Relaxed structures: PtCu

Hydrostatic pressure was applied to PtCu. The atoms and the lattice relaxed at each pressure.

PtCu (R-3m), relaxed in TM (VASP):
{"group": "R-3m", "cell": {"a": 2.694, "c": 12.787}, "sites": [["Cu", "3b", 0, 0, 0.5], ["Pt", "3a", 0, 0, 0]]}

PtCu (R-3m), relaxed in TPSS (VASP):
{"group": "R-3m", "cell": {"a": 2.713, "c": 12.846}, "sites": [["Cu", "3b", 0, 0, 0.5], ["Pt", "3a", 0, 0, 0]]}

PtCu (R-3m), relaxed in N12-SX (VASP):
{"group": "R-3m", "cell": {"a": 2.7, "c": 12.973}, "sites": [["Cu", "3b", 0, 0, 0.5], ["Pt", "3a", 0, 0, 0]]}

PtCu (R-3m), relaxed in rev-vdW-DF2 (CP2K):
{"group": "R-3m", "cell": {"a": 2.733, "c": 12.928}, "sites": [["Cu", "3b", 0, 0, 0.5], ["Pt", "3a", 0, 0, 0]]}

PtCu (R-3m), at 3 GPa, relaxed in LDA (GPAW):
{"group": "R-3m", "cell": {"a": 2.665, "c": 12.577}, "sites": [["Cu", "3b", 0, 0, 0.5], ["Pt", "3a", 0, 0, 0]]}

PtCu (R-3m), at 3 GPa, relaxed in TM (VASP):
{"group": "R-3m", "cell": {"a": 2.685, "c": 12.716}, "sites": [["Cu", "3b", 0, 0, 0.5], ["Pt", "3a", 0, 0, 0]]}

PtCu (R-3m), at 3 GPa, relaxed in TPSS (VASP):
{"group": "R-3m", "cell": {"a": 2.701, "c": 12.781}, "sites": [["Cu", "3b", 0, 0, 0.5], ["Pt", "3a", 0, 0, 0]]}

PtCu (R-3m), at 3 GPa, relaxed in HSE06 (our DFT code):
{"group": "R-3m", "cell": {"a": 2.691, "c": 12.935}, "sites": [["Cu", "3b", 0, 0, 0.5], ["Pt", "3a", 0, 0, 0]]}

PtCu (R-3m), at 3 GPa, relaxed in rev-vdW-DF2 (CP2K):
{"group": "R-3m", "cell": {"a": 2.721, "c": 12.86}, "sites": [["Cu", "3b", 0, 0, 0.5], ["Pt", "3a", 0, 0, 0]]}

PtCu (R-3m), at 6 GPa, relaxed in LDA (GPAW):
{"group": "R-3m", "cell": {"a": 2.656, "c": 12.524}, "sites": [["Cu", "3b", 0, 0, 0.5], ["Pt", "3a", 0, 0, 0]]}

PtCu (R-3m), at 6 GPa, relaxed in TM (VASP):
{"group": "R-3m", "cell": {"a": 2.674, "c": 12.664}, "sites": [["Cu", "3b", 0, 0, 0.5], ["Pt", "3a", 0, 0, 0]]}

PtCu (R-3m), at 6 GPa, relaxed in TPSS (VASP):
{"group": "R-3m", "cell": {"a": 2.691, "c": 12.721}, "sites": [["Cu", "3b", 0, 0, 0.5], ["Pt", "3a", 0, 0, 0]]}

PtCu (R-3m), at 6 GPa, relaxed in HSE06 (our DFT code):
{"group": "R-3m", "cell": {"a": 2.681, "c": 12.863}, "sites": [["Cu", "3b", 0, 0, 0.5], ["Pt", "3a", 0, 0, 0]]}

PtCu (R-3m), at 6 GPa, relaxed in rev-vdW-DF2 (CP2K):
{"group": "R-3m", "cell": {"a": 2.71, "c": 12.796}, "sites": [["Cu", "3b", 0, 0, 0.5], ["Pt", "3a", 0, 0, 0]]}

PtCu (R-3m), at 9 GPa, relaxed in r2SCAN (our DFT code):
{"group": "R-3m", "cell": {"a": 2.684, "c": 12.608}, "sites": [["Cu", "3b", 0, 0, 0.5], ["Pt", "3a", 0, 0, 0]]}

PtCu (R-3m), at 9 GPa, relaxed in LDA (GPAW):
{"group": "R-3m", "cell": {"a": 2.647, "c": 12.475}, "sites": [["Cu", "3b", 0, 0, 0.5], ["Pt", "3a", 0, 0, 0]]}

PtCu (R-3m), at 9 GPa, relaxed in TM (VASP):
{"group": "R-3m", "cell": {"a": 2.666, "c": 12.607}, "sites": [["Cu", "3b", 0, 0, 0.5], ["Pt", "3a", 0, 0, 0]]}

PtCu (R-3m), at 9 GPa, relaxed in TPSS (VASP):
{"group": "R-3m", "cell": {"a": 2.681, "c": 12.664}, "sites": [["Cu", "3b", 0, 0, 0.5], ["Pt", "3a", 0, 0, 0]]}

PtCu (R-3m), at 9 GPa, relaxed in N12-SX (VASP):
{"group": "R-3m", "cell": {"a": 2.672, "c": 12.78}, "sites": [["Cu", "3b", 0, 0, 0.5], ["Pt", "3a", 0, 0, 0]]}

PtCu (R-3m), at 9 GPa, relaxed in HSE06 (our DFT code):
{"group": "R-3m", "cell": {"a": 2.671, "c": 12.797}, "sites": [["Cu", "3b", 0, 0, 0.5], ["Pt", "3a", 0, 0, 0]]}

PtCu (R-3m), at 9 GPa, relaxed in rev-vdW-DF2 (CP2K):
{"group": "R-3m", "cell": {"a": 2.7, "c": 12.736}, "sites": [["Cu", "3b", 0, 0, 0.5], ["Pt", "3a", 0, 0, 0]]}
